Relaxed structures: BaPtAl6

One point defect at a time was put into BaPtAl6: Al vacancy (9-fold site); Pt vacancy; H interstitial. The perfect cell has 32 atoms. Its lattice was held, and the atoms relaxed.

A neutral Al vacancy (9-fold site) in BaPtAl6 (P4/mmm), 32-atom cell, relaxed in r2SCAN (VASP):
{"group": "Imm2", "cell": {"a": 8.805, "b": 8.805, "c": 17.033}, "sites": [["Al", "2a", 0, 0, 0.0807], ["Al", "2a", 0, 0, 0.5667], ["Al", "2a", 0, 0, 0.9195], ["Al", "2b", 0, 0.5, 0.0807], ["Al", "2b", 0, 0.5, 0.4204], ["Al", "2b", 0, 0.5, 0.5807], ["Al", "2b", 0, 0.5, 0.9162], ["Al", "4d", 0, 0.2438, 0.3329], ["Al", "4d", 0, 0.2443, 0.6709], ["Al", "4d", 0, 0.2483, 0.8268], ["Al", "4d", 0, 0.2492, 0.174], ["Al", "8e", 0.2476, 0.2522, 0.9206], ["Al", "8e", 0.2494, 0.2491, 0.5804], ["Ba", "4c", 0.2464, 0.5, 0.7478], ["Ba", "4c", 0.2473, 0.5, 0.2517], ["Pt", "4c", 0.2386, 0.5, 0.0015], ["Pt", "4c", 0.2496, 0, 0.0004]]}

A neutral Al vacancy (9-fold site) in BaPtAl6 (P4/mmm), 32-atom cell, relaxed in PBEsol (VASP):
{"group": "Imm2", "cell": {"a": 8.748, "b": 8.748, "c": 16.977}, "sites": [["Al", "2a", 0, 0, 0.0813], ["Al", "2a", 0, 0, 0.5651], ["Al", "2a", 0, 0, 0.919], ["Al", "2b", 0, 0.5, 0.0821], ["Al", "2b", 0, 0.5, 0.4192], ["Al", "2b", 0, 0.5, 0.581], ["Al", "2b", 0, 0.5, 0.9154], ["Al", "4d", 0, 0.236, 0.3331], ["Al", "4d", 0, 0.2415, 0.6712], ["Al", "4d", 0, 0.2477, 0.8253], ["Al", "4d", 0, 0.2486, 0.1761], ["Al", "8e", 0.247, 0.2525, 0.9201], ["Al", "8e", 0.2495, 0.2509, 0.0811], ["Ba", "4c", 0.2446, 0.5, 0.7467], ["Ba", "4c", 0.2459, 0.5, 0.2527], ["Pt", "4c", 0.2383, 0.5, 0.0012], ["Pt", "4c", 0.2496, 0, 0.0002]]}

A neutral Pt vacancy in BaPtAl6 (P4/mmm), 32-atom cell, relaxed in r2SCAN (VASP):
{"group": "I4/mmm", "cell": {"a": 8.805, "c": 17.033}, "sites": [["Al", "16m", 0.2489, 0.2489, 0.171], ["Al", "16n", 0, 0.25, 0.4195], ["Al", "16n", 0, 0.2507, 0.08], ["Ba", "4d", 0, 0.5, 0.25], ["Ba", "4e", 0, 0, 0.2538], ["Pt", "2b", 0, 0, 0.5], ["Pt", "4c", 0, 0.5, 0]]}

A neutral Pt vacancy in BaPtAl6 (P4/mmm), 32-atom cell, relaxed in PBEsol (VASP):
{"group": "I4/mmm", "cell": {"a": 8.748, "c": 16.977}, "sites": [["Al", "16m", 0.2489, 0.2489, 0.1723], ["Al", "16n", 0, 0.2477, 0.0802], ["Al", "16n", 0, 0.2502, 0.4189], ["Ba", "4d", 0, 0.5, 0.25], ["Ba", "4e", 0, 0, 0.2538], ["Pt", "2b", 0, 0, 0.5], ["Pt", "4c", 0, 0.5, 0]]}

A neutral H interstitial in BaPtAl6 (P4/mmm), 32-atom cell, relaxed in r2SCAN (VASP):
33
Lattice="0 8.8053 0 -8.8053 0 0 4.4026 4.4026 8.5166" pbc="T T T"
Ba -4.459 8.794 0.04
Ba -0.077 8.794 0.04
Ba -4.477 4.381 0.051
Ba -0.059 4.381 0.051
Al -6.671 2.194 1.363
Al -2.268 2.209 1.393
Al -6.671 6.612 1.363
Al -2.268 6.59 1.378
Al -4.477 2.208 2.94
Al -0.059 2.208 2.94
Al -6.671 4.421 2.894
Al -4.471 6.595 2.933
Al -0.065 6.595 2.933
Al -6.671 8.812 2.916
Al -2.268 8.802 2.927
Al -2.268 4.406 2.952
Pt -4.485 4.408 4.325
Pt -0.051 4.408 4.325
Pt -4.468 8.808 4.295
Pt -0.068 8.808 4.295
Al 2.135 4.229 5.586
Al 2.135 8.77 5.621
Al -2.268 4.394 5.68
Al -4.452 6.62 5.658
Al -0.084 6.62 5.658
Al -2.268 8.779 5.662
Al -4.469 11.001 5.671
Al -0.067 11.001 5.671
H 2.135 4.814 7.248
Al -2.268 6.584 7.234
Al 2.135 6.608 7.236
Al 2.135 10.886 7.241
Al -2.268 10.99 7.228

A neutral H interstitial in BaPtAl6 (P4/mmm), 32-atom cell, relaxed in PBEsol (VASP):
33
Lattice="0 8.7476 0 -8.7476 0 0 4.3738 4.3738 8.4887" pbc="T T T"
Ba -4.446 4.355 0.048
Ba -0.061 4.355 0.048
Ba -4.434 8.737 0.043
Ba -0.072 8.737 0.043
Al -6.627 2.178 1.339
Al -6.627 6.568 1.34
Al -2.253 2.193 1.365
Al -2.253 6.551 1.354
Al -4.449 2.191 2.917
Al -0.058 2.191 2.917
Al -6.627 4.386 2.866
Al -2.253 4.378 2.925
Al -4.442 6.555 2.911
Al -0.065 6.555 2.911
Al -2.253 8.744 2.909
Al -6.627 8.751 2.898
Pt -4.453 4.378 4.302
Pt -0.054 4.378 4.302
Pt -4.44 8.749 4.283
Pt -0.066 8.749 4.283
Al 2.121 4.232 5.57
Al 2.121 8.723 5.617
Al -2.253 4.366 5.666
Al -4.429 6.569 5.651
Al -0.077 6.569 5.651
Al -2.253 8.724 5.655
Al -4.44 10.93 5.662
Al -0.066 10.93 5.662
Al -2.253 6.544 7.225
Al 2.121 6.568 7.227
Al 2.121 10.836 7.234
Al -2.253 10.918 7.221
H 2.121 4.731 7.284
